Relaxed structures: SnGe3SeTe3

One point defect at a time was put into strained SnGe3SeTe3: Sn-on-Ge antisite (site 1 of 3); Ge vacancy (site 3 of 3). The perfect cell has 32 atoms. Its lattice was held, and the atoms relaxed.

SnGe3SeTe3 (P1), under -1% of biaxial strain in the (001) plane (on the ordered crystal's own axes), relaxed in PBE (GPAW):
32
Lattice="-6.284 7.031 0.0233 2.0947 5.4318 -7.5241 -8.3786 -1.5992 -7.5474" pbc="T T T"
Te -8.382 5.931 -13.92
Ge -10.501 7.753 -13.247
Se -6.263 2.798 -12.159
Se -8.357 9.829 -12.135
Ge -8.39 4.426 -11.532
Ge -4.2 4.426 -11.532
Te -10.453 6.44 -10.245
Te -6.263 6.44 -10.245
Sn -6.276 1.49 -9.664
Sn -8.371 8.521 -9.64
Sn -4.181 8.521 -9.64
Te -8.378 3.608 -8.228
Te -4.188 3.608 -8.228
Te -6.283 10.639 -8.205
Ge -10.483 5.41 -7.615
Ge -6.294 5.41 -7.615
Ge -2.104 5.41 -7.615
Te -6.287 0.5 -6.396
Te -8.382 7.531 -6.372
Te -4.192 7.531 -6.372
Ge -8.406 2.321 -5.723
Ge -4.217 2.321 -5.723
Ge -6.311 9.352 -5.7
Se -6.263 4.398 -4.611
Se -2.073 4.398 -4.611
Ge -8.39 6.025 -3.984
Ge -4.2 6.025 -3.984
Te -4.169 1.008 -2.721
Te -6.263 8.039 -2.698
Sn -2.087 3.089 -2.116
Te -4.188 5.207 -0.681
Ge -6.294 7.01 -0.067

A neutral Sn-on-Ge antisite (site 1 of 3) in SnGe3SeTe3 (P1), under -1% of biaxial strain in the (001) plane (on the ordered crystal's own axes), 32-atom cell, relaxed in PBE (GPAW):
32
Lattice="-6.284 7.031 0.0233 2.0947 5.4318 -7.5241 -8.3786 -1.5992 -7.5474" pbc="T T T"
Te -8.415 5.974 -13.875
Ge -10.536 7.777 -13.225
Se -6.243 2.797 -12.114
Se -8.365 9.832 -12.138
Ge -8.412 4.439 -11.508
Ge -4.174 4.44 -11.501
Te -10.464 6.386 -10.25
Te -6.272 6.442 -10.245
Sn -6.271 1.46 -9.647
Sn -8.402 8.502 -9.648
Sn -4.193 8.531 -9.64
Te -6.365 10.578 -8.267
Te -8.353 3.59 -8.226
Te -4.199 3.619 -8.233
Ge -10.463 5.373 -7.613
Ge -6.294 5.419 -7.614
Ge -2.116 5.413 -7.629
Sn -8.389 -1.58 -7.549
Te -8.394 7.527 -6.382
Te -4.195 7.533 -6.389
Te -6.234 0.55 -6.349
Ge -8.389 2.341 -5.7
Ge -4.166 2.375 -5.705
Ge -6.336 9.34 -5.724
Se -6.279 4.392 -4.619
Se -2.068 4.397 -4.626
Ge -8.398 6.025 -3.985
Ge -4.219 6.039 -3.997
Te -6.243 8.047 -2.819
Te -4.165 1.02 -2.728
Sn -2.058 3.085 -2.146
Te -4.111 5.123 -0.702

A neutral Ge vacancy (site 3 of 3) in SnGe3SeTe3 (P1), under -1% of biaxial strain in the (001) plane (on the ordered crystal's own axes), 32-atom cell, relaxed in PBE (GPAW):
31
Lattice="-6.284 7.031 0.0233 2.0947 5.4318 -7.5241 -8.3786 -1.5992 -7.5474" pbc="T T T"
Te -8.343 5.897 -13.941
Ge -10.498 7.665 -13.307
Se -6.274 2.814 -12.134
Se -8.406 9.806 -12.093
Ge -8.372 4.41 -11.518
Ge -4.249 4.39 -11.489
Te -10.467 6.495 -10.197
Te -6.265 6.487 -10.22
Sn -6.288 1.509 -9.664
Sn -8.345 8.557 -9.558
Sn -4.216 8.646 -9.571
Te -6.282 10.606 -8.297
Te -8.382 3.617 -8.215
Te -4.201 3.593 -8.236
Ge -6.28 5.448 -7.609
Ge -2.151 5.495 -7.605
Ge -10.34 5.572 -7.491
Te -6.341 0.451 -6.408
Te -8.416 7.437 -6.406
Te -4.136 7.414 -6.439
Ge -4.183 2.184 -5.743
Ge -8.379 2.341 -5.691
Se -6.287 4.403 -4.579
Se -2.062 4.397 -4.616
Ge -4.113 5.971 -4.013
Ge -8.439 6.002 -3.826
Te -6.282 8.109 -2.818
Te -4.211 1.09 -2.713
Sn -2.091 3.11 -2.136
Te -4.186 5.171 -0.733
Ge -6.317 6.983 -0.269
